Relaxed structures: BaBiO3

Shear strain was applied to BaBiO3 between [100] and [010]. The strain is the decrease of the right angle between them, in hundredths of a radian. Only the atoms relaxed in the strained cells.

BaBiO3 (C2/m), relaxed in PBE+D4 (CP2K):
{"group": "C2/m", "cell": {"a": 10.768, "b": 6.219, "c": 6.289, "beta": 125.3}, "sites": [["Ba", "4i", 0.249, 0, 0.7404], ["Bi", "2a", 0, 0, 0], ["Bi", "2d", 0, 0.5, 0.5], ["O", "4i", 0.2414, 0.5, 0.8212], ["O", "8j", 0.0453, 0.2553, 0.3049]]}

BaBiO3 (C2/m), +1.12% shear strain between [100] and [010], relaxed in r2SCAN (VASP):
{"group": "P-1", "cell": {"a": 6.121, "b": 6.156, "c": 6.168, "alpha": 60.27, "beta": 60.74, "gamma": 60.45}, "sites": [["Ba", "2i", 0.2449, 0.249, 0.2576], ["Bi", "1a", 0, 0, 0], ["Bi", "1h", 0.5, 0.5, 0.5], ["O", "2i", 0.2117, 0.307, 0.701], ["O", "2i", 0.2314, 0.7846, 0.6964], ["O", "2i", 0.3331, 0.745, 0.1876]]}

BaBiO3 (C2/m), +1.12% shear strain between [100] and [010], relaxed in PBE (VASP):
{"group": "P-1", "cell": {"a": 6.174, "b": 6.216, "c": 6.226, "alpha": 60.26, "beta": 60.65, "gamma": 60.42}, "sites": [["Ba", "2i", 0.2421, 0.2498, 0.2603], ["Bi", "1a", 0, 0, 0], ["Bi", "1h", 0.5, 0.5, 0.5], ["O", "2i", 0.2093, 0.3067, 0.6975], ["O", "2i", 0.2214, 0.7908, 0.6924], ["O", "2i", 0.3394, 0.7413, 0.1794]]}

BaBiO3 (C2/m), +1.12% shear strain between [100] and [010], relaxed in PBE+D4 (CP2K):
{"group": "P-1", "cell": {"a": 6.187, "b": 6.219, "c": 6.241, "alpha": 60.33, "beta": 60.8, "gamma": 60.48}, "sites": [["Ba", "2i", 0.2427, 0.2492, 0.2594], ["Bi", "1a", 0, 0, 0], ["Bi", "1h", 0.5, 0.5, 0.5], ["O", "2i", 0.2075, 0.3071, 0.6976], ["O", "2i", 0.222, 0.7914, 0.6933], ["O", "2i", 0.3379, 0.7443, 0.1792]]}

BaBiO3 (C2/m), +2.25% shear strain between [100] and [010], relaxed in r2SCAN (VASP):
{"group": "P-1", "cell": {"a": 6.091, "b": 6.157, "c": 6.158, "alpha": 60.43, "beta": 60.96, "gamma": 60.94}, "sites": [["Ba", "2i", 0.2456, 0.2489, 0.2576], ["Bi", "1a", 0, 0, 0], ["Bi", "1h", 0.5, 0.5, 0.5], ["O", "2i", 0.2057, 0.3126, 0.7025], ["O", "2i", 0.2388, 0.785, 0.6957], ["O", "2i", 0.3326, 0.7486, 0.1883]]}

BaBiO3 (C2/m), +2.25% shear strain between [100] and [010], relaxed in PBE (VASP):
{"group": "P-1", "cell": {"a": 6.144, "b": 6.216, "c": 6.217, "alpha": 60.42, "beta": 60.91, "gamma": 60.87}, "sites": [["Ba", "2i", 0.2429, 0.2601, 0.2497], ["Bi", "1a", 0, 0, 0], ["Bi", "1h", 0.5, 0.5, 0.5], ["O", "2i", 0.2032, 0.6995, 0.3125], ["O", "2i", 0.2292, 0.6913, 0.7915], ["O", "2i", 0.3389, 0.18, 0.7446]]}

BaBiO3 (C2/m), +2.25% shear strain between [100] and [010], relaxed in PBE+D4 (CP2K):
{"group": "P-1", "cell": {"a": 6.157, "b": 6.219, "c": 6.232, "alpha": 60.49, "beta": 61.02, "gamma": 60.96}, "sites": [["Ba", "2i", 0.2437, 0.2486, 0.2593], ["Bi", "1a", 0, 0, 0], ["Bi", "1h", 0.5, 0.5, 0.5], ["O", "2i", 0.2, 0.3144, 0.6999], ["O", "2i", 0.2317, 0.7923, 0.6922], ["O", "2i", 0.3371, 0.7494, 0.1801]]}

BaBiO3 (C2/m), +3.38% shear strain between [100] and [010], relaxed in r2SCAN (VASP) (doubtful):
{"group": "P-1", "cell": {"a": 6.061, "b": 6.149, "c": 6.157, "alpha": 60.58, "beta": 61.43, "gamma": 61.18}, "sites": [["Ba", "2i", 0.2478, 0.2571, 0.2479], ["Bi", "1a", 0, 0, 0], ["Bi", "1h", 0.5, 0.5, 0.5], ["O", "2i", 0.1977, 0.7059, 0.3205], ["O", "2i", 0.2516, 0.6958, 0.7849], ["O", "2i", 0.3303, 0.1907, 0.7555]]}

BaBiO3 (C2/m), +3.38% shear strain between [100] and [010], relaxed in PBE (VASP):
{"group": "P-1", "cell": {"a": 6.114, "b": 6.207, "c": 6.217, "alpha": 60.58, "beta": 61.4, "gamma": 61.09}, "sites": [["Ba", "2i", 0.2444, 0.2598, 0.2497], ["Bi", "1a", 0, 0, 0], ["Bi", "1h", 0.5, 0.5, 0.5], ["O", "2i", 0.1966, 0.7033, 0.3189], ["O", "2i", 0.2386, 0.689, 0.7934], ["O", "2i", 0.3379, 0.1812, 0.7468]]}

BaBiO3 (C2/m), +3.38% shear strain between [100] and [010], relaxed in PBE+D4 (CP2K):
{"group": "P-1", "cell": {"a": 6.127, "b": 6.219, "c": 6.222, "alpha": 60.64, "beta": 61.24, "gamma": 61.45}, "sites": [["Ba", "2i", 0.2469, 0.2468, 0.2586], ["Bi", "1a", 0, 0, 0], ["Bi", "1h", 0.5, 0.5, 0.5], ["O", "2i", 0.1911, 0.3231, 0.7038], ["O", "2i", 0.2472, 0.7921, 0.6925], ["O", "2i", 0.3343, 0.7585, 0.1831]]}
